Relaxed structures: KSrCO3F

A uniaxial stress strained KSrCO3F along [0001]. Positive strain is tensile. The atoms and the rest of the lattice relaxed, so that the only stress is the imposed one.

KSrCO3F (P-6m2), relaxed in PBEsol (VASP):
{"group": "P-6m2", "cell": {"a": 5.238, "c": 4.695}, "sites": [["C", "1b", 0, 0, 0.5], ["F", "1c", "1/3", "2/3", 0], ["K", "1e", "2/3", "1/3", 0], ["O", "3k", 0.2862, 0.1431, 0.5], ["Sr", "1d", "1/3", "2/3", 0.5]]}

KSrCO3F (P-6m2), relaxed in PBE+D3(BJ)-ATM (our DFT code):
{"group": "P-6m2", "cell": {"a": 5.277, "c": 4.72}, "sites": [["C", "1b", 0, 0, 0.5], ["F", "1c", "1/3", "2/3", 0], ["K", "1e", "2/3", "1/3", 0], ["O", "3k", 0.284, 0.142, 0.5], ["Sr", "1d", "1/3", "2/3", 0.5]]}

KSrCO3F (P-6m2), +1.5% uniaxial strain along [0001], relaxed in PBEsol (VASP):
{"group": "P-6m2", "cell": {"a": 5.226, "c": 4.765}, "sites": [["C", "1b", 0, 0, 0.5], ["F", "1c", "1/3", "2/3", 0], ["K", "1e", "2/3", "1/3", 0], ["O", "3k", 0.2868, 0.1434, 0.5], ["Sr", "1d", "1/3", "2/3", 0.5]]}

KSrCO3F (P-6m2), +1.5% uniaxial strain along [0001], relaxed in PBE+D3(BJ)-ATM (our DFT code):
{"group": "P-6m2", "cell": {"a": 5.265, "c": 4.791}, "sites": [["C", "1b", 0, 0, 0.5], ["F", "1c", "1/3", "2/3", 0], ["K", "1e", "2/3", "1/3", 0], ["O", "3k", 0.2846, 0.1423, 0.5], ["Sr", "1d", "1/3", "2/3", 0.5]]}

KSrCO3F (P-6m2), +1.5% uniaxial strain along [0001], relaxed in r2SCAN (our DFT code):
{"group": "P-6m2", "cell": {"a": 5.235, "c": 4.78}, "sites": [["C", "1b", 0, 0, 0.5], ["F", "1c", "1/3", "2/3", 0], ["K", "1e", "2/3", "1/3", 0], ["O", "3k", 0.2845, 0.1422, 0.5], ["Sr", "1d", "1/3", "2/3", 0.5]]}

KSrCO3F (P-6m2), +1.5% uniaxial strain along [0001], relaxed in LDA (SIESTA):
{"group": "P-6m2", "cell": {"a": 5.099, "c": 4.668}, "sites": [["C", "1b", 0, 0, 0.5], ["F", "1c", "1/3", "2/3", 0], ["K", "1e", "2/3", "1/3", 0], ["O", "3k", 0.2938, 0.1469, 0.5], ["Sr", "1d", "1/3", "2/3", 0.5]]}

KSrCO3F (P-6m2), +3% uniaxial strain along [0001], relaxed in PBEsol (VASP):
{"group": "P-6m2", "cell": {"a": 5.216, "c": 4.836}, "sites": [["C", "1b", 0, 0, 0.5], ["F", "1c", "1/3", "2/3", 0], ["K", "1e", "2/3", "1/3", 0], ["O", "3k", 0.2874, 0.1437, 0.5], ["Sr", "1d", "1/3", "2/3", 0.5]]}

KSrCO3F (P-6m2), +3% uniaxial strain along [0001], relaxed in PBE+D3(BJ)-ATM (our DFT code):
{"group": "P-6m2", "cell": {"a": 5.255, "c": 4.862}, "sites": [["C", "1b", 0, 0, 0.5], ["F", "1c", "1/3", "2/3", 0], ["K", "1e", "2/3", "1/3", 0], ["O", "3k", 0.2852, 0.1426, 0.5], ["Sr", "1d", "1/3", "2/3", 0.5]]}

KSrCO3F (P-6m2), +3% uniaxial strain along [0001], relaxed in r2SCAN (our DFT code):
{"group": "P-6m2", "cell": {"a": 5.225, "c": 4.85}, "sites": [["C", "1b", 0, 0, 0.5], ["F", "1c", "1/3", "2/3", 0], ["K", "1e", "2/3", "1/3", 0], ["O", "3k", 0.285, 0.1425, 0.5], ["Sr", "1d", "1/3", "2/3", 0.5]]}

KSrCO3F (P-6m2), +3% uniaxial strain along [0001], relaxed in LDA (SIESTA):
{"group": "P-6m2", "cell": {"a": 5.089, "c": 4.737}, "sites": [["C", "1b", 0, 0, 0.5], ["F", "1c", "1/3", "2/3", 0], ["K", "1e", "2/3", "1/3", 0], ["O", "3k", 0.2943, 0.1472, 0.5], ["Sr", "1d", "1/3", "2/3", 0.5]]}

KSrCO3F (P-6m2), +4.5% uniaxial strain along [0001], relaxed in PBEsol (VASP):
{"group": "P-6m2", "cell": {"a": 5.206, "c": 4.906}, "sites": [["C", "1b", 0, 0, 0.5], ["F", "1c", "1/3", "2/3", 0], ["K", "1e", "2/3", "1/3", 0], ["O", "3k", 0.2879, 0.1439, 0.5], ["Sr", "1d", "1/3", "2/3", 0.5]]}

KSrCO3F (P-6m2), +4.5% uniaxial strain along [0001], relaxed in PBE+D3(BJ)-ATM (our DFT code):
{"group": "P-6m2", "cell": {"a": 5.244, "c": 4.932}, "sites": [["C", "1b", 0, 0, 0.5], ["F", "1c", "1/3", "2/3", 0], ["K", "1e", "2/3", "1/3", 0], ["O", "3k", 0.2857, 0.1429, 0.5], ["Sr", "1d", "1/3", "2/3", 0.5]]}

KSrCO3F (P-6m2), +4.5% uniaxial strain along [0001], relaxed in r2SCAN (our DFT code):
{"group": "P-6m2", "cell": {"a": 5.215, "c": 4.921}, "sites": [["C", "1b", 0, 0, 0.5], ["F", "1c", "1/3", "2/3", 0], ["K", "1e", "2/3", "1/3", 0], ["O", "3k", 0.2855, 0.1428, 0.5], ["Sr", "1d", "1/3", "2/3", 0.5]]}

KSrCO3F (P-6m2), +4.5% uniaxial strain along [0001], relaxed in LDA (SIESTA):
{"group": "P-6m2", "cell": {"a": 5.08, "c": 4.806}, "sites": [["C", "1b", 0, 0, 0.5], ["F", "1c", "1/3", "2/3", 0], ["K", "1e", "2/3", "1/3", 0], ["O", "3k", 0.2949, 0.1474, 0.5], ["Sr", "1d", "1/3", "2/3", 0.5]]}

KSrCO3F (P-6m2), +4.5% uniaxial strain along [0001], other dimensions held, relaxed in PBEsol (VASP):
{"group": "P-6m2", "cell": {"a": 5.238, "c": 4.906}, "sites": [["C", "1b", 0, 0, 0.5], ["F", "1c", "1/3", "2/3", 0], ["K", "1e", "2/3", "1/3", 0], ["O", "3k", 0.2863, 0.1432, 0.5], ["Sr", "1d", "1/3", "2/3", 0.5]]}

KSrCO3F (P-6m2), +4.5% uniaxial strain along [0001], other dimensions held, relaxed in PBE+D3(BJ)-ATM (our DFT code):
{"group": "P-6m2", "cell": {"a": 5.277, "c": 4.932}, "sites": [["C", "1b", 0, 0, 0.5], ["F", "1c", "1/3", "2/3", 0], ["K", "1e", "2/3", "1/3", 0], ["O", "3k", 0.2841, 0.1421, 0.5], ["Sr", "1d", "1/3", "2/3", 0.5]]}

KSrCO3F (P-6m2), +4.5% uniaxial strain along [0001], other dimensions held, relaxed in r2SCAN (our DFT code):
{"group": "P-6m2", "cell": {"a": 5.246, "c": 4.921}, "sites": [["C", "1b", 0, 0, 0.5], ["F", "1c", "1/3", "2/3", 0], ["K", "1e", "2/3", "1/3", 0], ["O", "3k", 0.284, 0.142, 0.5], ["Sr", "1d", "1/3", "2/3", 0.5]]}

KSrCO3F (P-6m2), +4.5% uniaxial strain along [0001], other dimensions held, relaxed in LDA (SIESTA):
{"group": "P-6m2", "cell": {"a": 5.11, "c": 4.806}, "sites": [["C", "1b", 0, 0, 0.5], ["F", "1c", "1/3", "2/3", 0], ["K", "1e", "2/3", "1/3", 0], ["O", "3k", 0.2934, 0.1467, 0.5], ["Sr", "1d", "1/3", "2/3", 0.5]]}
